Relaxed structures: CaLa2Ir

In CaLa2Ir, one La atom in 14 (site 1 of 2) was replaced by Y, Zr or Gd. All runs used one cell of 28 atoms, in which the atoms and the lattice relaxed.

CaLa2Ir (R3m), relaxed in PBEsol:
{"group": "R3m", "cell": {"a": 4.157, "c": 28.533}, "sites": [["Ca", "3a", 0, 0, 0.0001], ["Ir", "3a", 0, 0, 0.8353], ["La", "3a", 0, 0, 0.2211], ["La", "3a", 0, 0, 0.4491]]}

Y substituting for La (site 1 of 2) in CaLa2Ir (R3m), 1 in 14, relaxed in PBEsol:
{"group": "R3", "cell": {"a": 10.974, "c": 28.42}, "sites": [["Ca", "3a", 0, 0, 0.2858], ["Ca", "9b", 0.046, 0.2325, 0.954], ["Ca", "9b", 0.1449, 0.7166, 0.2853], ["Ir", "3a", 0, 0, 0.4496], ["Ir", "9b", 0.0473, 0.2368, 0.117], ["Ir", "9b", 0.143, 0.7149, 0.4499], ["La", "3a", 0, 0, 0.836], ["La", "9b", 0.0476, 0.2378, 0.5029], ["La", "9b", 0.0499, 0.2408, 0.7308], ["La", "9b", 0.1425, 0.7164, 0.064], ["La", "9b", 0.143, 0.7146, 0.8367], ["Y", "3a", 0, 0, 0.0669]]}

Y substituting for La (site 1 of 2) in CaLa2Ir (R3m), 1 in 14, relaxed in r2SCAN:
{"group": "R3", "cell": {"a": 11.084, "c": 29.646}, "sites": [["Ca", "3a", 0, 0, 0.4281], ["Ca", "9b", 0.0502, 0.8117, 0.0954], ["Ca", "9b", 0.1467, 0.434, 0.4267], ["Ir", "3a", 0, 0, 0.2646], ["Ir", "9b", 0.0483, 0.8097, 0.931], ["Ir", "9b", 0.1445, 0.4308, 0.2642], ["La", "3a", 0, 0, 0.8799], ["La", "9b", 0.0478, 0.8098, 0.5459], ["La", "9b", 0.0502, 0.8091, 0.3154], ["La", "9b", 0.1425, 0.4253, 0.6486], ["La", "9b", 0.1432, 0.4288, 0.8797], ["Y", "3a", 0, 0, 0.6465]]}

Zr substituting for La (site 1 of 2) in CaLa2Ir (R3m), 1 in 14, relaxed in PBEsol:
{"group": "R3", "cell": {"a": 10.957, "c": 28.188}, "sites": [["Ca", "3a", 0, 0, 0.7148], ["Ca", "9b", 0.0516, 0.8134, 0.3825], ["Ca", "9b", 0.153, 0.4415, 0.7086], ["Ir", "3a", 0, 0, 0.5504], ["Ir", "9b", 0.0508, 0.8122, 0.2166], ["Ir", "9b", 0.1487, 0.4354, 0.5523], ["La", "3a", 0, 0, 0.1628], ["La", "9b", 0.0469, 0.8074, 0.6035], ["La", "9b", 0.0489, 0.8094, 0.8304], ["La", "9b", 0.1408, 0.4287, 0.1638], ["La", "9b", 0.1452, 0.4261, 0.9369], ["Zr", "3a", 0, 0, 0.9283]]}

Zr substituting for La (site 1 of 2) in CaLa2Ir (R3m), 1 in 14, relaxed in r2SCAN:
{"group": "R3", "cell": {"a": 11.068, "c": 29.363}, "sites": [["Ca", "3a", 0, 0, 0.4285], ["Ca", "9b", 0.0523, 0.8139, 0.0965], ["Ca", "9b", 0.1519, 0.4403, 0.423], ["Ir", "3a", 0, 0, 0.2649], ["Ir", "9b", 0.0509, 0.8122, 0.931], ["Ir", "9b", 0.1496, 0.4365, 0.2664], ["La", "3a", 0, 0, 0.8789], ["La", "9b", 0.0479, 0.8073, 0.3164], ["La", "9b", 0.0489, 0.8092, 0.5461], ["La", "9b", 0.1419, 0.4291, 0.8797], ["La", "9b", 0.1448, 0.4248, 0.6497], ["Zr", "3a", 0, 0, 0.6409]]}

Gd substituting for La (site 1 of 2) in CaLa2Ir (R3m), 1 in 14, spin-polarized, relaxed in PBEsol:
{"group": "R3", "cell": {"a": 10.976, "c": 28.449}, "sites": [["Ca", "3a", 0, 0, 0.4285], ["Ca", "9b", 0.0497, 0.8114, 0.0955], ["Ca", "9b", 0.1461, 0.4331, 0.4274], ["Gd", "3a", 0, 0, 0.6479], ["Ir", "3a", 0, 0, 0.2646], ["Ir", "9b", 0.0482, 0.8096, 0.9309], ["Ir", "9b", 0.1442, 0.4303, 0.264], ["La", "3a", 0, 0, 0.8781], ["La", "9b", 0.0479, 0.8096, 0.5442], ["La", "9b", 0.0494, 0.8093, 0.3168], ["La", "9b", 0.1425, 0.4264, 0.6501], ["La", "9b", 0.1429, 0.4288, 0.878]]}

Gd substituting for La (site 1 of 2) in CaLa2Ir (R3m), 1 in 14, spin-polarized, relaxed in r2SCAN:
{"group": "R3", "cell": {"a": 11.077, "c": 29.582}, "sites": [["Ca", "3a", 0, 0, 0.4279], ["Ca", "9b", 0.048, 0.8104, 0.0956], ["Ca", "9b", 0.1469, 0.434, 0.4268], ["Gd", "3a", 0, 0, 0.6476], ["Ir", "3a", 0, 0, 0.2652], ["Ir", "9b", 0.0485, 0.8098, 0.9306], ["Ir", "9b", 0.1448, 0.4309, 0.2643], ["La", "3a", 0, 0, 0.8793], ["La", "9b", 0.0475, 0.81, 0.5456], ["La", "9b", 0.0495, 0.8081, 0.3158], ["La", "9b", 0.1431, 0.4261, 0.6487], ["La", "9b", 0.1433, 0.43, 0.8793]]}
